Relaxed structures from a DFT study of interstitial N in Dy2O3 (Ia-3)

They can include metastable forms and reference structures, such as a clean host or a free molecule. Learned potentials proposed many of the starting structures, and made any amorphous part.

A periodic cell (Dy64NO96, charge +1), relaxed in r2SCAN:
161
Lattice="-10.5989 -10.5989 0 -10.5989 0 -10.5989 0 -10.5989 -10.5989" pbc="T T T"
O -12.101 -11.964 -20.142
O -14.866 -14.4 -19.822
O -17.273 -16.94 -19.7
Dy -13.603 -15.894 -18.54
Dy -12.98 -10.617 -18.541
Dy -10.689 -7.897 -18.271
Dy -15.946 -13.254 -18.213
N -9.364 -11.083 -17.948
O -9.235 -9.621 -17.687
O -17.304 -14.868 -17.382
O -14.611 -11.645 -17.392
O -14.851 -17.395 -17.271
O -16.884 -19.687 -17.248
O -11.861 -12.198 -17.249
O -19.729 -17.359 -16.975
O -12.082 -9.253 -16.969
O -14.457 -14.546 -16.945
Dy -13.245 -18.201 -15.894
Dy -15.919 -15.913 -15.909
Dy -10.604 -15.896 -15.884
Dy -18.565 -13.596 -15.888
Dy -13.346 -12.958 -15.864
Dy -10.671 -10.717 -15.937
Dy -7.912 -8.287 -15.881
Dy -10.597 -5.318 -15.885
O -17.43 -17.295 -14.855
O -9.123 -11.983 -14.858
O -14.416 -9.231 -14.867
O -14.371 -19.817 -14.815
O -12.119 -14.541 -14.842
O -9.564 -9.133 -14.621
O -11.655 -17.391 -14.519
O -16.95 -14.419 -14.52
O -14.902 -12.074 -14.507
O -11.655 -6.805 -14.532
O -14.549 -16.944 -14.401
O -19.831 -14.864 -14.389
O -9.227 -14.846 -14.404
O -11.988 -11.663 -14.42
O -6.662 -9.557 -14.403
Dy -15.897 -18.552 -13.575
Dy -10.61 -13.264 -13.59
Dy -13.587 -10.592 -13.267
Dy -8.303 -10.611 -13.271
Dy -18.213 -15.908 -13.249
Dy -12.927 -15.903 -13.242
Dy -2.989 -10.607 -13.226
Dy -12.905 -5.301 -13.244
Dy -10.606 -18.524 -12.906
Dy -15.895 -13.25 -12.914
Dy -5.304 -13.251 -12.905
Dy -10.592 -7.958 -12.936
O -11.99 -20.132 -12.088
O -9.229 -16.939 -12.103
O -14.544 -14.854 -12.091
O -17.263 -11.651 -12.091
O -6.684 -11.645 -12.11
O -11.963 -9.547 -12.114
O -9.234 -6.334 -12.095
O -11.657 -14.402 -11.973
O -9.564 -12.097 -11.981
O -14.832 -9.096 -11.982
O -4.276 -9.106 -11.965
O -6.351 -6.788 -11.968
O -11.654 -3.795 -11.955
O -20.147 -12.091 -11.859
O -14.382 -11.974 -11.664
O -9.102 -9.222 -11.681
O -12.109 -17.265 -11.636
O -17.421 -14.521 -11.634
O -6.798 -14.523 -11.645
O -3.817 -11.966 -11.623
O -12.071 -6.666 -11.647
Dy -10.685 -21.136 -10.629
Dy -7.945 -18.206 -10.6
Dy -10.599 -15.886 -10.612
Dy -5.307 -15.89 -10.606
Dy -13.244 -13.59 -10.598
Dy -18.488 -12.948 -10.622
Dy -7.961 -12.907 -10.606
Dy -15.849 -10.583 -10.642
Dy -10.597 -10.602 -10.611
Dy -5.333 -10.595 -10.597
Dy -13.22 -8.284 -10.606
Dy -2.7 -8.269 -10.6
Dy -7.966 -7.6 -10.599
Dy -10.601 -5.278 -10.597
Dy -5.302 -5.305 -10.587
Dy -13.267 -2.987 -10.592
O -12.09 -11.974 -9.553
O -17.319 -9.204 -9.607
O -14.391 -6.665 -9.562
O -9.101 -14.528 -9.549
O -6.828 -9.218 -9.549
O -3.83 -6.666 -9.546
O -9.135 -3.818 -9.506
O -9.574 -17.388 -9.247
O -14.845 -14.41 -9.227
O -16.918 -12.127 -9.236
O -6.369 -12.091 -9.231
O -11.624 -9.096 -9.233
O -1.119 -9.085 -9.238
O -9.559 -6.756 -9.224
O -11.971 -14.859 -9.101
O -9.238 -11.643 -9.11
O -14.506 -9.56 -9.108
O -3.972 -9.546 -9.098
O -6.693 -6.328 -9.105
O -11.981 -4.246 -9.08
O -9.388 -0.693 -8.81
Dy -10.596 -13.254 -8.288
Dy -15.86 -7.92 -8.319
Dy -5.334 -7.944 -8.278
Dy -10.697 -2.662 -8.207
Dy -8.306 -15.913 -7.953
Dy -17.885 -10.614 -7.921
Dy -12.882 -10.596 -7.946
Dy -7.633 -10.595 -7.946
Dy -8.304 -5.275 -7.938
Dy -2.998 -5.301 -7.949
Dy -10.6 -7.937 -7.602
Dy -5.24 -2.684 -7.574
O -14.481 -11.642 -6.784
O -9.239 -9.546 -6.782
O -11.976 -6.335 -6.79
O -1.39 -6.338 -6.794
O -6.668 -4.252 -6.797
O -9.565 -14.434 -6.663
O -11.615 -12.094 -6.656
O -6.371 -9.096 -6.661
O -4.261 -6.798 -6.669
O -9.575 -3.799 -6.654
O -6.845 -11.975 -6.341
O -12.089 -9.221 -6.335
O -9.104 -6.659 -6.342
O -3.782 -3.933 -6.33
O -6.644 -1.401 -6.281
Dy -13.21 -12.913 -5.284
Dy -10.593 -10.591 -5.28
Dy -5.342 -10.598 -5.295
Dy -7.962 -8.28 -5.288
Dy -2.662 -7.622 -5.299
Dy -5.303 -5.303 -5.288
Dy -7.945 -2.965 -5.312
Dy -15.822 -10.607 -5.249
O -6.794 -6.666 -4.253
O -9.1 -11.974 -4.199
O -1.467 -3.93 -4.237
O -9.559 -9.098 -3.908
O -6.347 -3.794 -3.93
O -4.217 -1.504 -3.907
O -11.954 -11.648 -3.771
O -6.69 -9.541 -3.778
O -3.921 -6.347 -3.805
Dy -10.591 -13.25 -2.957
Dy -5.303 -7.94 -2.991
Dy -7.61 -5.29 -2.655
Dy -8.293 -10.583 -2.624
O -3.928 -4.254 -1.496
O -6.347 -6.792 -1.374
O -9.13 -9.219 -1.025

A periodic cell (Dy64NO96, charge +3), relaxed in r2SCAN:
161
Lattice="-10.5989 -10.5989 0 -10.5989 0 -10.5989 0 -10.5989 -10.5989" pbc="T T T"
O -12.035 -12 -20.129
O -14.851 -14.416 -19.826
O -17.277 -16.953 -19.715
Dy -13.615 -15.93 -18.542
Dy -12.88 -10.599 -18.549
N -10.126 -10.6 -18.548
Dy -15.898 -13.248 -18.217
O -9.382 -9.851 -17.781
O -17.265 -14.866 -17.394
O -14.491 -11.653 -17.402
O -16.991 -19.677 -17.255
O -14.865 -17.409 -17.268
O -11.636 -12.134 -17.201
O -19.743 -17.401 -16.99
O -12.035 -9.198 -16.967
O -14.401 -14.538 -16.944
Dy -13.238 -18.211 -15.9
Dy -15.879 -15.883 -15.9
Dy -18.537 -13.587 -15.9
Dy -13.289 -12.948 -15.875
Dy -10.592 -5.29 -15.871
Dy -5.257 -10.609 -15.838
Dy -7.871 -8.208 -15.804
Dy -10.747 -10.626 -15.718
O -9.137 -11.944 -14.886
O -14.382 -9.229 -14.864
O -14.396 -19.826 -14.845
O -17.394 -17.261 -14.843
O -12.09 -14.534 -14.847
O -9.54 -9.09 -14.612
O -11.645 -17.399 -14.526
O -16.938 -14.412 -14.527
O -14.85 -12.099 -14.531
O -11.643 -6.799 -14.532
O -14.526 -16.943 -14.402
O -19.819 -14.862 -14.397
O -9.216 -14.849 -14.397
O -11.997 -11.668 -14.352
O -6.653 -9.526 -14.387
Dy -15.864 -18.538 -13.56
Dy -10.587 -13.283 -13.571
Dy -3.007 -10.613 -13.261
Dy -18.203 -15.898 -13.249
Dy -12.912 -15.898 -13.249
Dy -13.606 -10.585 -13.236
Dy -8.27 -10.608 -13.244
Dy -12.907 -5.3 -13.249
Dy -10.587 -18.514 -12.926
Dy -15.865 -13.26 -12.937
Dy -5.302 -13.255 -12.903
Dy -10.593 -7.942 -12.914
O -11.997 -20.129 -12.145
O -9.216 -16.948 -12.1
O -14.526 -14.854 -12.096
O -17.252 -11.672 -12.11
O -6.657 -11.636 -12.101
O -11.963 -9.548 -12.12
O -9.22 -6.337 -12.1
O -11.645 -14.398 -11.971
O -9.535 -12.095 -11.985
O -14.847 -9.103 -11.975
O -4.252 -9.1 -11.966
O -6.339 -6.786 -11.97
O -11.643 -3.8 -11.965
O -20.14 -12.108 -11.885
O -12.09 -17.263 -11.651
O -17.394 -14.536 -11.654
O -14.396 -11.972 -11.652
O -9.093 -9.222 -11.681
O -6.788 -14.527 -11.645
O -3.783 -11.97 -11.633
O -12.073 -6.672 -11.647
Dy -18.47 -12.99 -10.693
Dy -15.856 -10.589 -10.659
Dy -7.956 -18.205 -10.611
Dy -10.591 -15.875 -10.617
Dy -13.238 -13.586 -10.597
Dy -7.941 -12.907 -10.595
Dy -10.589 -10.605 -10.604
Dy -5.294 -10.603 -10.584
Dy -13.228 -8.291 -10.601
Dy -2.69 -8.25 -10.623
Dy -7.939 -7.612 -10.598
Dy -10.592 -5.31 -10.627
Dy -5.281 -5.315 -10.597
Dy -13.268 -3.005 -10.611
O -12.084 -11.973 -9.555
O -17.353 -9.227 -9.58
O -6.785 -9.224 -9.552
O -14.407 -6.686 -9.561
O -3.802 -6.66 -9.554
O -9.088 -14.528 -9.546
O -9.144 -3.799 -9.507
O -1.039 -9.062 -9.297
O -9.567 -17.376 -9.242
O -14.865 -14.388 -9.23
O -16.99 -12.12 -9.242
O -6.336 -12.093 -9.228
O -11.637 -9.101 -9.236
O -9.541 -6.76 -9.235
O -11.97 -14.859 -9.107
O -9.224 -11.646 -9.109
O -14.539 -9.57 -9.105
O -3.893 -9.546 -9.095
O -6.666 -6.332 -9.103
O -12 -4.318 -9.105
O -9.382 -0.756 -8.713
Dy -10.591 -13.252 -8.285
Dy -15.869 -7.907 -8.319
Dy -5.299 -7.95 -8.28
Dy -10.739 -2.831 -8.231
Dy -8.282 -15.899 -7.959
Dy -3.016 -5.269 -7.955
Dy -17.845 -10.6 -7.949
Dy -12.896 -10.599 -7.949
Dy -7.61 -10.599 -7.949
Dy -8.282 -5.3 -7.939
Dy -0.14 -7.769 -7.668
Dy -10.591 -7.946 -7.614
Dy -5.269 -2.693 -7.58
O -14.539 -11.629 -6.793
O -9.224 -9.553 -6.79
O -11.97 -6.339 -6.792
O -1.401 -6.282 -6.794
O -6.678 -4.245 -6.782
O -9.541 -14.439 -6.663
O -11.637 -12.098 -6.662
O -6.335 -9.105 -6.67
O -4.252 -6.782 -6.672
O -9.567 -3.823 -6.656
O -9.088 -6.67 -6.352
O -6.785 -11.975 -6.347
O -12.084 -9.226 -6.343
O -3.808 -3.914 -6.338
O -6.753 -1.373 -6.318
Dy -13.228 -12.907 -5.298
Dy -10.589 -10.593 -5.294
Dy -5.294 -10.595 -5.315
Dy -7.941 -8.292 -5.303
Dy -2.67 -7.595 -5.287
Dy -10.591 -5.324 -5.281
Dy -5.306 -5.302 -5.288
Dy -7.956 -2.993 -5.288
O -6.788 -6.672 -4.253
O -1.474 -3.928 -4.252
O -9.093 -11.976 -4.217
O -9.535 -9.103 -3.913
O -6.347 -3.793 -3.926
O -4.248 -1.497 -3.923
O -11.962 -11.65 -3.778
O -6.657 -9.562 -3.798
O -3.923 -6.344 -3.805
Dy -10.593 -13.256 -2.984
Dy -5.302 -7.943 -2.996
Dy -8.27 -10.591 -2.654
Dy -7.596 -5.3 -2.65
O -3.923 -4.256 -1.495
O -6.348 -6.807 -1.373
O -9.137 -9.255 -1.012
Dy -10.747 -10.571 -0.18
Dy -5.306 -5.298 -0.012

A periodic cell (Dy64NO96, charge -2, atomic moments summing to 0.8 μB), relaxed in r2SCAN:
161
Lattice="-10.5989 -10.5989 0 -10.5989 0 -10.5989 0 -10.5989 -10.5989" pbc="T T T"
Dy -10.6 -10.607 -21.164
O -12.1 -11.99 -20.111
O -14.849 -14.41 -19.822
O -17.277 -16.942 -19.711
Dy -13.582 -15.937 -18.514
Dy -12.906 -10.6 -18.534
Dy -15.896 -13.259 -18.21
Dy -10.606 -7.94 -18.191
O -17.262 -14.861 -17.398
O -14.524 -11.656 -17.397
O -9.242 -9.548 -17.395
O -16.992 -19.69 -17.292
O -14.855 -17.41 -17.27
O -11.64 -12.095 -17.259
O -19.707 -17.253 -16.948
O -14.393 -14.53 -16.938
O -12.102 -9.222 -16.918
Dy -15.861 -15.932 -15.902
Dy -10.598 -15.875 -15.906
Dy -18.542 -13.576 -15.896
Dy -13.248 -12.9 -15.896
Dy -15.886 -10.597 -15.902
Dy -10.604 -10.595 -15.896
Dy -5.355 -10.604 -15.903
Dy -7.969 -8.282 -15.904
Dy -13.123 -18.353 -15.76
O -14.633 -19.78 -14.929
O -17.403 -17.264 -14.862
O -12.091 -14.478 -14.857
O -9.106 -11.962 -14.857
O -14.38 -9.22 -14.858
O -11.575 -17.221 -14.491
O -16.928 -14.401 -14.525
O -14.847 -12.092 -14.524
O -9.584 -9.092 -14.531
O -11.637 -6.776 -14.529
O -14.514 -16.953 -14.374
O -19.796 -14.888 -14.436
O -9.215 -14.823 -14.401
O -11.969 -11.63 -14.398
O -6.748 -9.549 -14.411
Dy -15.935 -18.547 -13.604
Dy -10.598 -13.244 -13.593
Dy -18.195 -15.896 -13.255
Dy -12.894 -15.889 -13.255
Dy -13.59 -10.594 -13.252
Dy -2.945 -10.462 -13.337
Dy -8.31 -10.594 -13.248
Dy -12.897 -5.277 -13.246
Dy -10.746 -18.705 -13.017
Dy -15.893 -13.246 -12.905
Dy -5.281 -13.214 -12.905
Dy -10.603 -7.936 -12.91
O -9.23 -16.937 -12.099
O -14.531 -14.841 -12.085
O -17.246 -11.649 -12.085
O -6.688 -11.63 -12.095
O -11.97 -9.549 -12.117
O -9.233 -6.331 -12.101
O -11.638 -14.4 -11.971
O -9.556 -12.097 -11.972
O -14.848 -9.099 -11.98
O -4.286 -9.059 -11.96
O -6.366 -6.775 -11.963
O -12.041 -20.228 -11.858
O -20.112 -12.102 -11.932
O -11.636 -3.823 -11.945
O -9.106 -9.214 -11.652
O -12.1 -6.67 -11.651
O -12.128 -17.29 -11.646
O -17.394 -14.521 -11.644
O -6.794 -14.521 -11.641
O -14.39 -11.964 -11.642
O -3.833 -11.972 -11.61
Dy -7.987 -18.211 -10.635
Dy -15.896 -15.899 -10.602
Dy -10.601 -15.934 -10.63
Dy -5.301 -15.895 -10.597
Dy -13.242 -13.596 -10.603
Dy -18.534 -12.907 -10.581
Dy -7.951 -12.907 -10.597
Dy -15.899 -10.587 -10.603
Dy -10.601 -10.595 -10.611
Dy -5.29 -10.598 -10.612
Dy -13.249 -8.286 -10.609
Dy -2.652 -8.302 -10.562
Dy -7.951 -7.601 -10.6
Dy -10.608 -5.301 -10.587
Dy -13.255 -2.974 -10.603
O -9.11 -14.528 -9.561
O -12.082 -11.976 -9.589
O -17.407 -9.228 -9.577
O -14.4 -6.672 -9.559
O -9.103 -3.931 -9.559
O -6.814 -9.22 -9.542
O -3.822 -6.656 -9.529
O -11.629 -9.091 -9.291
O -9.562 -17.4 -9.223
O -14.86 -14.392 -9.229
O -16.929 -12.08 -9.228
O -6.353 -12.097 -9.223
O -1.043 -9.108 -9.156
O -9.543 -6.789 -9.238
O -11.978 -14.852 -9.1
O -9.231 -11.637 -9.108
O -3.939 -9.558 -9.08
O -14.537 -9.541 -9.123
O -6.673 -6.338 -9.101
O -11.969 -4.271 -9.087
O -9.217 -1.075 -9.066
Dy -10.608 -13.233 -8.284
Dy -15.9 -7.94 -8.283
Dy -5.306 -7.948 -8.288
Dy -10.602 -2.659 -8.283
Dy -8.29 -15.892 -7.961
Dy -18.218 -10.589 -7.96
Dy -12.92 -10.609 -7.983
Dy -7.625 -10.595 -7.933
Dy -8.288 -5.295 -7.948
Dy -3.001 -5.292 -7.948
Dy -10.597 -7.952 -7.63
Dy -5.31 -2.644 -7.61
O -14.557 -11.637 -6.814
O -9.23 -9.525 -6.782
O -11.95 -6.351 -6.772
O -1.382 -6.334 -6.794
O -6.668 -4.26 -6.79
O -9.547 -14.389 -6.68
O -11.679 -12.075 -6.688
O -6.321 -9.119 -6.678
O -4.262 -6.796 -6.661
O -9.53 -3.779 -6.68
O -12.117 -9.207 -6.54
O -9.087 -6.653 -6.351
O -3.813 -3.928 -6.353
O -6.839 -1.382 -6.38
O -6.782 -11.971 -6.347
Dy -10.6 -15.874 -5.308
Dy -13.264 -12.893 -5.311
Dy -7.919 -8.274 -5.311
Dy -2.647 -7.592 -5.294
Dy -5.297 -5.284 -5.285
Dy -7.947 -2.988 -5.295
Dy -10.721 -10.467 -5.178
O -1.491 -3.921 -4.254
O -9.063 -11.963 -4.216
O -6.773 -6.657 -4.249
O -12.024 -9.251 -3.857
O -9.355 -9.069 -3.905
O -6.339 -3.794 -3.926
O -4.306 -1.469 -3.947
O -6.6 -9.562 -3.795
O -3.913 -6.332 -3.8
N -11.989 -11.806 -3.712
Dy -5.286 -7.94 -2.994
Dy -10.513 -13.276 -2.934
Dy -8.254 -10.588 -2.651
Dy -7.622 -5.303 -2.641
O -3.925 -4.251 -1.5
O -6.342 -6.799 -1.375
O -9.14 -9.246 -1.04

A periodic cell (Dy64NO96, atomic moments summing to 0.8 μB), relaxed in r2SCAN:
161
Lattice="-10.5989 -10.5989 0 -10.5989 0 -10.5989 0 -10.5989 -10.5989" pbc="T T T"
O -12.082 -11.975 -20.148
O -14.823 -14.401 -19.811
O -17.261 -16.957 -19.682
Dy -12.911 -10.592 -18.564
Dy -13.588 -15.89 -18.527
Dy -15.915 -13.248 -18.228
Dy -10.597 -7.932 -18.229
O -17.275 -14.853 -17.399
O -14.543 -11.636 -17.418
O -9.226 -9.541 -17.412
O -16.939 -19.713 -17.259
O -14.851 -17.397 -17.252
O -11.654 -12.088 -17.278
O -19.699 -17.266 -16.955
O -12.097 -9.213 -16.97
O -14.423 -14.518 -16.944
Dy -13.26 -18.215 -15.877
Dy -15.907 -15.895 -15.895
Dy -10.664 -15.902 -15.925
Dy -18.55 -13.592 -15.904
Dy -13.282 -12.885 -15.918
Dy -10.605 -10.578 -15.924
Dy -5.296 -10.599 -15.878
Dy -7.951 -8.286 -15.902
O -17.403 -17.269 -14.85
O -12.155 -14.505 -14.855
O -9.136 -11.977 -14.856
O -14.409 -9.223 -14.871
O -14.408 -19.83 -14.842
O -11.646 -17.38 -14.525
O -16.949 -14.402 -14.524
O -14.878 -12.087 -14.53
O -12.031 -11.553 -14.453
O -9.562 -9.093 -14.535
O -11.636 -6.793 -14.53
O -14.539 -16.949 -14.394
O -19.825 -14.855 -14.407
O -6.677 -9.548 -14.403
N -9.288 -14.908 -14.293
Dy -15.91 -18.548 -13.583
Dy -10.732 -13.131 -13.56
Dy -18.211 -15.895 -13.246
Dy -12.932 -15.89 -13.242
Dy -13.616 -10.579 -13.247
Dy -8.315 -10.585 -13.248
Dy -2.989 -10.605 -13.242
Dy -12.893 -5.301 -13.245
O -9.005 -14.438 -13.049
Dy -10.582 -18.556 -12.91
Dy -5.283 -13.264 -12.886
Dy -15.907 -13.247 -12.905
Dy -10.603 -7.943 -12.901
O -11.967 -20.156 -12.097
O -9.166 -17.026 -12.098
O -14.553 -14.857 -12.087
O -6.683 -11.651 -12.121
O -17.272 -11.646 -12.082
O -11.98 -9.546 -12.089
O -9.23 -6.33 -12.086
O -11.719 -14.375 -11.979
O -20.15 -12.106 -11.965
O -9.619 -11.976 -11.962
O -14.854 -9.11 -11.964
O -4.255 -9.105 -11.974
O -6.349 -6.792 -11.964
O -11.626 -3.804 -11.961
O -12.073 -17.263 -11.656
O -17.406 -14.526 -11.639
O -6.671 -14.537 -11.559
O -14.406 -11.973 -11.648
O -3.8 -11.975 -11.633
O -9.102 -9.191 -11.642
O -12.092 -6.668 -11.633
Dy -10.555 -15.861 -10.675
Dy -7.975 -12.923 -10.668
Dy -7.943 -18.235 -10.574
Dy -13.264 -13.585 -10.584
Dy -18.548 -12.91 -10.587
Dy -15.896 -10.605 -10.59
Dy -10.597 -10.562 -10.571
Dy -5.311 -10.602 -10.607
Dy -13.25 -8.291 -10.591
Dy -2.644 -8.283 -10.612
Dy -7.952 -7.595 -10.592
Dy -15.848 -5.311 -10.556
Dy -10.595 -5.3 -10.582
Dy -5.311 -5.296 -10.591
Dy -13.231 -2.994 -10.591
Dy -10.598 -0.006 -10.601
O -9.101 -14.518 -9.571
O -6.797 -9.225 -9.562
O -3.804 -6.671 -9.564
O -12.104 -11.961 -9.544
O -17.389 -9.244 -9.531
O -14.37 -6.683 -9.508
O -9.097 -3.927 -9.523
O -6.369 -12.106 -9.256
O -9.558 -17.375 -9.249
O -14.857 -14.408 -9.216
O -16.94 -12.102 -9.214
O -11.661 -9.077 -9.2
O -1.045 -9.1 -9.24
O -9.552 -6.793 -9.206
O -11.955 -14.864 -9.13
O -9.226 -11.654 -9.113
O -14.528 -9.562 -9.094
O -3.929 -9.553 -9.118
O -6.674 -6.34 -9.083
O -11.958 -4.253 -9.077
O -9.226 -1.045 -9.094
Dy -10.6 -13.25 -8.302
Dy -15.892 -7.958 -8.272
Dy -5.297 -7.953 -8.296
Dy -10.593 -2.643 -8.273
Dy -8.294 -15.892 -7.965
Dy -7.616 -10.606 -7.968
Dy -2.976 -5.303 -7.964
Dy -18.205 -10.603 -7.944
Dy -12.908 -10.598 -7.938
Dy -8.289 -5.299 -7.925
Dy -10.6 -7.95 -7.59
Dy -5.285 -2.655 -7.604
O -14.529 -11.644 -6.785
O -9.229 -9.554 -6.801
O -11.977 -6.338 -6.771
O -1.366 -6.338 -6.8
O -6.668 -4.24 -6.781
O -9.554 -14.399 -6.68
O -11.642 -12.098 -6.669
O -6.353 -9.101 -6.681
O -4.245 -6.796 -6.681
O -9.541 -3.792 -6.614
O -6.807 -11.973 -6.361
O -12.097 -9.226 -6.326
O -9.122 -6.661 -6.323
O -3.789 -3.932 -6.349
O -6.797 -1.381 -6.328
Dy -10.594 -15.895 -5.307
Dy -13.243 -12.91 -5.294
Dy -10.593 -10.605 -5.298
Dy -5.314 -10.602 -5.316
Dy -7.95 -8.291 -5.295
Dy -2.64 -7.602 -5.307
Dy -5.286 -5.306 -5.304
Dy -7.911 -2.952 -5.302
O -9.1 -11.976 -4.252
O -6.742 -6.711 -4.27
O -1.489 -3.927 -4.252
O -9.549 -9.113 -3.926
O -6.35 -3.819 -3.911
O -4.25 -1.502 -3.922
O -11.967 -11.646 -3.799
O -6.67 -9.569 -3.808
O -3.916 -6.343 -3.804
Dy -10.592 -13.253 -2.99
Dy -5.273 -7.977 -3.006
Dy -8.286 -10.609 -2.645
Dy -7.456 -5.394 -2.562
O -3.893 -4.266 -1.484
O -6.281 -6.846 -1.328
O -9.096 -9.253 -1.034

A periodic cell (Dy64NO96, charge +2, atomic moments summing to 0.8 μB), relaxed in r2SCAN:
161
Lattice="-10.5989 -10.5989 0 -10.5989 0 -10.5989 0 -10.5989 -10.5989" pbc="T T T"
O -12.055 -11.977 -20.122
O -14.857 -14.397 -19.82
O -17.272 -16.937 -19.702
O -9.383 -11.265 -19.279
Dy -13.608 -15.903 -18.536
Dy -12.95 -10.613 -18.529
Dy -10.72 -7.821 -18.28
Dy -15.935 -13.248 -18.212
N -9.6 -10.859 -17.99
O -9.183 -9.558 -17.815
O -17.295 -14.862 -17.382
O -14.581 -11.646 -17.39
O -16.914 -19.675 -17.26
O -14.853 -17.397 -17.269
O -11.81 -12.189 -17.226
O -19.741 -17.355 -16.977
O -12.039 -9.232 -16.964
O -14.446 -14.546 -16.944
Dy -13.246 -18.206 -15.893
Dy -15.912 -15.905 -15.906
Dy -10.602 -15.912 -15.874
Dy -18.559 -13.586 -15.887
Dy -13.337 -12.965 -15.866
Dy -7.905 -8.251 -15.858
Dy -10.599 -5.295 -15.877
Dy -10.722 -10.699 -15.819
O -17.423 -17.286 -14.853
O -9.133 -11.975 -14.86
O -14.403 -9.228 -14.87
O -14.389 -19.823 -14.828
O -12.113 -14.545 -14.837
O -9.562 -9.123 -14.626
O -11.655 -17.401 -14.515
O -16.948 -14.419 -14.524
O -14.889 -12.078 -14.513
O -11.65 -6.796 -14.532
O -14.547 -16.946 -14.4
O -19.831 -14.855 -14.385
O -9.225 -14.85 -14.394
O -11.998 -11.675 -14.384
O -6.669 -9.544 -14.403
Dy -15.89 -18.549 -13.569
Dy -10.605 -13.282 -13.573
Dy -18.213 -15.908 -13.253
Dy -13.597 -10.587 -13.258
Dy -8.294 -10.609 -13.257
Dy -12.926 -15.908 -13.24
Dy -2.996 -10.605 -13.235
Dy -12.905 -5.295 -13.243
Dy -10.598 -18.52 -12.906
Dy -15.882 -13.259 -12.928
Dy -5.303 -13.248 -12.898
Dy -10.594 -7.948 -12.931
O -11.985 -20.139 -12.091
O -9.223 -16.94 -12.098
O -14.539 -14.856 -12.09
O -17.256 -11.665 -12.104
O -6.676 -11.637 -12.105
O -11.963 -9.544 -12.119
O -9.23 -6.335 -12.096
O -11.659 -14.403 -11.968
O -9.558 -12.096 -11.98
O -14.832 -9.094 -11.985
O -4.265 -9.101 -11.963
O -6.351 -6.792 -11.969
O -11.65 -3.793 -11.953
O -20.14 -12.092 -11.847
O -14.384 -11.974 -11.665
O -9.102 -9.221 -11.683
O -12.101 -17.268 -11.633
O -17.409 -14.537 -11.648
O -6.794 -14.519 -11.641
O -3.803 -11.961 -11.621
O -12.068 -6.666 -11.648
Dy -10.702 -21.13 -10.662
Dy -18.471 -12.983 -10.662
Dy -15.838 -10.585 -10.669
Dy -7.947 -18.193 -10.602
Dy -10.599 -15.874 -10.612
Dy -5.304 -15.882 -10.606
Dy -13.246 -13.588 -10.595
Dy -7.957 -12.902 -10.598
Dy -10.598 -10.602 -10.608
Dy -5.322 -10.593 -10.587
Dy -13.218 -8.282 -10.607
Dy -2.695 -8.267 -10.595
Dy -7.959 -7.605 -10.597
Dy -10.597 -5.29 -10.61
Dy -5.293 -5.317 -10.593
Dy -13.265 -2.985 -10.596
O -12.094 -11.97 -9.553
O -17.306 -9.204 -9.607
O -14.39 -6.665 -9.564
O -9.101 -14.52 -9.545
O -6.816 -9.217 -9.547
O -3.82 -6.664 -9.543
O -9.141 -3.803 -9.498
O -16.95 -12.115 -9.252
O -9.573 -17.369 -9.246
O -14.865 -14.398 -9.229
O -6.362 -12.088 -9.227
O -11.632 -9.096 -9.233
O -1.093 -9.09 -9.237
O -9.555 -6.755 -9.225
O -11.977 -14.855 -9.101
O -9.238 -11.637 -9.107
O -14.518 -9.562 -9.113
O -3.949 -9.548 -9.088
O -6.685 -6.327 -9.103
O -11.989 -4.277 -9.088
Dy -10.6 -13.247 -8.285
Dy -15.847 -7.898 -8.325
Dy -5.325 -7.946 -8.274
Dy -10.729 -2.749 -8.203
Dy -8.299 -15.897 -7.951
Dy -17.822 -10.571 -7.97
Dy -12.894 -10.594 -7.946
Dy -7.629 -10.592 -7.944
Dy -8.297 -5.286 -7.934
Dy -3.013 -5.282 -7.949
Dy -10.6 -7.939 -7.604
Dy -5.263 -2.688 -7.578
O -14.523 -11.633 -6.79
O -9.238 -9.546 -6.78
O -11.975 -6.334 -6.785
O -1.404 -6.302 -6.788
O -6.676 -4.246 -6.786
O -9.559 -14.423 -6.66
O -11.634 -12.091 -6.657
O -6.364 -9.095 -6.661
O -4.26 -6.789 -6.666
O -9.573 -3.808 -6.644
O -6.831 -11.971 -6.34
O -12.092 -9.221 -6.337
O -9.1 -6.663 -6.343
O -3.801 -3.917 -6.333
O -6.73 -1.37 -6.32
Dy -13.223 -12.906 -5.286
Dy -10.596 -10.588 -5.281
Dy -5.331 -10.596 -5.299
Dy -7.958 -8.282 -5.288
Dy -2.662 -7.608 -5.292
Dy -5.304 -5.3 -5.285
Dy -7.951 -2.982 -5.292
Dy -5.247 -0.01 -5.241
O -6.792 -6.664 -4.25
O -9.102 -11.969 -4.197
O -1.474 -3.918 -4.237
O -9.553 -9.099 -3.903
O -6.346 -3.79 -3.923
O -4.235 -1.497 -3.91
O -11.961 -11.643 -3.771
O -6.68 -9.543 -3.778
O -3.919 -6.341 -3.805
Dy -10.596 -13.243 -2.958
Dy -5.302 -7.935 -2.995
Dy -8.286 -10.582 -2.629
Dy -7.603 -5.292 -2.648
O -3.923 -4.248 -1.491
O -6.342 -6.792 -1.371
O -9.125 -9.226 -1.01
